Relaxed structures: CaRhF6

In CaRhF6, every Ca atom was replaced by Sr, Hg or Pb. Each began in the structure of CaRhF6, and the atoms and the lattice relaxed within its symmetry.

SrRhF6 (R-3), spin-polarized, relaxed in PBEsol:
{"group": "R-3", "cell": {"a": 5.613, "c": 14.922}, "sites": [["F", "18f", 0.0194, 0.2864, 0.5744], ["Rh", "3b", 0, 0, 0.5], ["Sr", "3a", 0, 0, 0]]}

SrRhF6 (R-3), spin-polarized, relaxed in HSE06 (doubtful: it relaxed to a cell whose proportions differ from the given one's by over 8%):
{"group": "R-3", "cell": {"a": 5.799, "c": 14.958}, "sites": [["F", "18f", 0.0459, 0.2866, 0.574], ["Rh", "3b", 0, 0, 0.5], ["Sr", "3a", 0, 0, 0]]}

PbRhF6 (R-3), spin-polarized, relaxed in PBEsol:
{"group": "R-3", "cell": {"a": 5.378, "c": 15.063}, "sites": [["F", "18f", 0.0208, 0.2993, 0.4257], ["Pb", "3a", 0, 0, 0], ["Rh", "3b", 0, 0, 0.5]]}

SrRhF6 (R-3), held on the lattice of CaRhF6, spin-polarized, relaxed in r2SCAN:
{"group": "R-3", "cell": {"a": 5.246, "c": 14.641}, "sites": [["F", "18f", 0.0167, 0.3979, 0.0904], ["Rh", "3b", 0, 0, 0.5], ["Sr", "3a", 0, 0, 0]]}

SrRhF6 (R-3), held on the lattice of CaRhF6, spin-polarized, relaxed in PBEsol:
{"group": "R-3", "cell": {"a": 5.432, "c": 14.415}, "sites": [["F", "18f", 0.0211, 0.2976, 0.4238], ["Rh", "3b", 0, 0, 0.5], ["Sr", "3a", 0, 0, 0]]}

SrRhF6 (R-3), held on the lattice of CaRhF6, spin-polarized, relaxed in HSE06 (doubtful: it relaxed to a cell whose proportions differ from the given one's by over 8%):
{"group": "R-3", "cell": {"a": 5.598, "c": 14.433}, "sites": [["F", "18f", 0.0005, 0.2775, 0.5758], ["Rh", "3b", 0, 0, 0.5], ["Sr", "3a", 0, 0, 0]]}
